Relaxed structures: CaLa2O2

The outermost plane of La on both faces of a (101) film of CaLa2O2 was replaced by Pr, Nd or Sm. The film has 15 atoms in its cell. They relaxed, at the in-plane lattice that an earlier step gave it.

A (101) film of CaLa2O2, about 12 Å thick (on the ordered crystal's own axes), relaxed in PBEsol:
15
Lattice="4.0984 0 0 -2.0492 9.1243 0 0 0 23.5126" pbc="T T F"
La 2.049 2.646 6.614
O 0 3.561 6.79
Ca 2.049 8.24 8.133
O 2.049 3.4 8.72
La 0 4.51 8.956
La 2.049 1.797 10.518
O 0 2.963 10.738
Ca 2.049 7.264 11.756
O 2.049 2.441 12.774
La 0 3.607 12.994
La 2.049 0.894 14.557
O 0 2.005 14.793
Ca 2.049 6.289 15.38
O 2.049 1.844 16.723
La 0 2.759 16.898

A (101) film of CaLa2O2, about 12 Å thick (on the ordered crystal's own axes), relaxed in r2SCAN:
15
Lattice="4.0984 0 0 -2.0492 9.1243 0 0 0 23.5126" pbc="T T F"
La 2.049 2.585 6.526
O 0 3.526 6.691
Ca 2.049 8.18 8.052
O 2.049 3.345 8.66
La 0 4.48 8.89
La 2.049 1.776 10.51
O 0 2.968 10.726
Ca 2.049 7.264 11.756
O 2.049 2.437 12.787
La 0 3.629 13.002
La 2.049 0.924 14.623
O 0 2.06 14.853
Ca 2.049 6.349 15.46
O 2.049 1.879 16.822
La 0 2.82 16.986

A (101) film of CaLa2O2, about 12 Å thick (on the ordered crystal's own axes), with Pr for the outermost La, spin-polarized, relaxed in PBEsol:
15
Lattice="4.0984 0 0 -2.0492 9.1243 0 0 0 23.2842" pbc="T T F"
Pr 2.049 2.605 6.531
O 0 3.509 6.658
Ca 2.049 8.231 8.02
O 2.049 3.342 8.604
La 0 4.461 8.792
La 2.049 1.785 10.417
O 0 2.947 10.62
Ca 2.049 7.264 11.642
O 2.049 2.457 12.664
La 0 3.619 12.868
La 2.049 0.944 14.493
O 0 2.062 14.68
Ca 2.049 6.298 15.264
O 2.049 1.896 16.626
Pr 0 2.8 16.754

A (101) film of CaLa2O2, about 12 Å thick (on the ordered crystal's own axes), with Nd for the outermost La, spin-polarized, relaxed in PBEsol:
15
Lattice="4.0984 0 0 -2.0492 9.1243 0 0 0 23.2842" pbc="T T F"
Nd 2.049 2.546 6.525
O 0 3.489 6.657
Ca 2.049 8.233 8.012
O 2.049 3.321 8.614
La 0 4.43 8.755
La 2.049 1.784 10.418
O 0 2.939 10.62
Ca 2.049 7.264 11.642
O 2.049 2.465 12.664
La 0 3.621 12.867
La 2.049 0.974 14.529
O 0 2.083 14.67
Ca 2.049 6.296 15.272
O 2.049 1.915 16.627
Nd 0 2.859 16.76
